TmHo3Mn8 (Cm)

The starting structure is Materials Project mp-1224266.

Method
VASP relaxed the atoms and the lattice in PBE, with PBE PAW potentials (Mn_pv, Ho_3, Tm_3), a 520 eV cutoff, Gaussian smearing of 0.1 eV and 5×3×3 k-points along the computed cell's own vectors. The spins are collinear and spin–orbit coupling is left out, so no moment has an orbital part. An atom's moment is the part within a sphere round it, so the atoms' moments needn't add up to the cell's. In a test, such moments on V to Ni lay typically 0.2 to 0.4 μB from measured ordered moments. In a test, a search of spin orders like the one below ended with antiparallel spins for three in four known antiferromagnets, and with parallel ones for seven in eight ferromagnets.

Computing times, on virtual CPUs of a shared Intel Xeon server
Method | k-points | Work | Runs | Total CPU time
PBE (VASP) | 5×3×3 | 1 cell of 24 atoms, relaxed | 13 | 65 h
A total includes any relaxation, mostly from another method's geometry, and further runs for band edges, spin states, other properties or references, whose cells and meshes can differ.

The 4f electrons of Ho are frozen in the core, as in Ho³⁺, so no computed moment includes theirs. By Hund's rules the free ion has 10 μB, from spin and orbit together, and a crystal's field can lower that. The 4f electrons of Tm are frozen in the core, as in Tm³⁺, so no computed moment includes theirs. By Hund's rules the free ion has 7 μB, from spin and orbit together, and a crystal's field can lower that. The PBE formation energy is against the pure elements, each relaxed by the same method, and has no fitted corrections. In a test on known compounds, such values lay typically 0.05 eV per atom from measured enthalpies, and over 0.18 in one case of ten.

Results
Property | Method and value
Net spin moment of the 24-atom cell, without the 4f electrons of Ho and Tm | PBE gives 0.00 μB
Formation energy | PBE gives 0.043 eV/atom
Volume | PBE gives 16.63 Å³ per atom

In PBE the state given has antiparallel spins that cancel, and no gap or one of under 0.1 eV. Its spins started with sizes of 4 μB on Mn. The cell was doubled to hold this order. The crystal was first relaxed from a start with parallel spins, and two other patterns of signs were then tried at that geometry. The lower lay 9 meV per atom of Mn below the first state, so it was relaxed in its turn and is the one given. The first had antiparallel spins that don't cancel, with a net moment of 15.39 μB for this cell. So small a difference leaves the true order open. The relaxation kept the symmetry of the atoms and their starting spins. Any distortions of under 0.02 Å were then averaged out.

As the formation energy is positive, the crystal is unstable against its elements in this method.

Structure
The crystal is monoclinic (Cm). Its 24-atom cell in JSON:
{"lattice_angstrom": [[0.0, 5.3247, 0.0], [0.2884, 0.0, -8.2779], [-9.0447, 0.0, -0.3237]], "species": ["Mn", "Mn", "Mn", "Mn", "Mn", "Mn", "Mn", "Mn", "Mn", "Mn", "Mn", "Mn", "Mn", "Mn", "Mn", "Mn", "Ho", "Ho", "Ho", "Ho", "Ho", "Ho", "Tm", "Tm"], "fractional": [[0.0, 0.4996, 0.0001], [0.0, 0.0002, 0.0002], [0.7476, 0.2513, 0.5821], [0.0, 0.251, 0.831], [0.2524, 0.2513, 0.5821], [0.2521, 0.7488, 0.4177], [0.0, 0.7489, 0.1693], [0.7479, 0.7488, 0.4177], [0.5, 0.4996, 0.5001], [0.5, 0.0002, 0.5002], [0.2476, 0.2513, 0.0821], [0.5, 0.251, 0.331], [0.7524, 0.2513, 0.0821], [0.7521, 0.7488, 0.9177], [0.5, 0.7489, 0.6693], [0.2479, 0.7488, 0.9177], [0.0, 0.5625, 0.6637], [0.0, 0.9371, 0.6636], [0.0, 0.0634, 0.3364], [0.5, 0.5625, 0.1637], [0.5, 0.9371, 0.1636], [0.5, 0.0634, 0.8364], [0.0, 0.4371, 0.3361], [0.5, 0.4371, 0.8361]]}

Spin moments in μB, without the 4f electrons of Ho and Tm, in the same order of atoms:
PBE: −2.30 −2.39 −2.29 2.41 −2.29 −2.31 2.42 −2.31 2.30 2.39 2.29 −2.41 2.29 2.30 −2.42 2.30 0.13 0.13 0.13 −0.13 −0.13 −0.13 0.13 −0.13